Relaxed structures: Ag4AlGa

In Ag4AlGa, a fraction x of the Ag atoms was replaced by Pt. Every composition used one cell of 12 atoms with 8 of these sites, and the atoms and the lattice relaxed.

Ag4AlGa (Pmc21), relaxed in r2SCAN:
{"group": "Pmc2_1", "cell": {"a": 3.013, "b": 9.508, "c": 6.99}, "sites": [["Ag", "2a", 0, 0.1415, 0.5824], ["Ag", "2a", 0, 0.178, 0.1563], ["Ag", "2b", 0.5, 0.3302, 0.8449], ["Ag", "2b", 0.5, 0.3618, 0.4143], ["Al", "2a", 0, 0.4692, 0.13], ["Ga", "2b", 0.5, 0.0366, 0.8721]]}

Ag3PtAlGa (Pm), relaxed in PBEsol:
{"group": "Pm", "cell": {"a": 6.875, "b": 2.961, "c": 9.315, "beta": 90.11}, "sites": [["Ag", "1a", 0.3393, 0, 0.0754], ["Ag", "1a", 0.8513, 0, 0.4216], ["Ag", "1a", 0.9154, 0, 0.1129], ["Ag", "1b", 0.1613, 0.5, 0.573], ["Ag", "1b", 0.5826, 0.5, 0.6112], ["Ag", "1b", 0.6514, 0.5, 0.9281], ["Al", "1b", 0.1452, 0.5, 0.2867], ["Al", "1b", 0.6233, 0.5, 0.2242], ["Ga", "1a", 0.3581, 0, 0.7905], ["Ga", "1a", 0.8766, 0, 0.7174], ["Pt", "1a", 0.418, 0, 0.3785], ["Pt", "1b", 0.0775, 0.5, 0.8804]]}

Ag2Pt2AlGa (Pm), relaxed in PBEsol:
{"group": "Pm", "cell": {"a": 6.967, "b": 2.836, "c": 9.284, "beta": 90.09}, "sites": [["Ag", "1a", 0.4219, 0, 0.3988], ["Ag", "1a", 0.8363, 0, 0.4177], ["Ag", "1b", 0.0794, 0.5, 0.8996], ["Ag", "1b", 0.6617, 0.5, 0.9205], ["Al", "1b", 0.14, 0.5, 0.2734], ["Al", "1b", 0.6184, 0.5, 0.1997], ["Ga", "1a", 0.3596, 0, 0.7768], ["Ga", "1a", 0.8845, 0, 0.6974], ["Pt", "1a", 0.3473, 0, 0.0877], ["Pt", "1a", 0.907, 0, 0.1273], ["Pt", "1b", 0.1526, 0.5, 0.5744], ["Pt", "1b", 0.5913, 0.5, 0.6266]]}

AgPt3AlGa (Pmc21), relaxed in PBEsol:
{"group": "Pmc2_1", "cell": {"a": 2.822, "b": 9.253, "c": 6.847}, "sites": [["Ag", "2b", 0.5, 0.3241, 0.4102], ["Al", "2a", 0, 0.4552, 0.116], ["Ga", "2b", 0.5, 0.0306, 0.3824], ["Pt", "2a", 0, 0.1345, 0.6658], ["Pt", "2a", 0, 0.1748, 0.0993], ["Pt", "2b", 0.5, 0.3745, 0.8264]]}

Pt4AlGa (Pmc21), relaxed in PBEsol:
{"group": "Pmc2_1", "cell": {"a": 2.809, "b": 9.31, "c": 6.695}, "sites": [["Al", "2a", 0, 0.4616, 0.1243], ["Ga", "2b", 0.5, 0.0407, 0.8775], ["Pt", "2a", 0, 0.1358, 0.5875], ["Pt", "2a", 0, 0.1695, 0.1586], ["Pt", "2b", 0.5, 0.3374, 0.8396], ["Pt", "2b", 0.5, 0.3642, 0.4125]]}
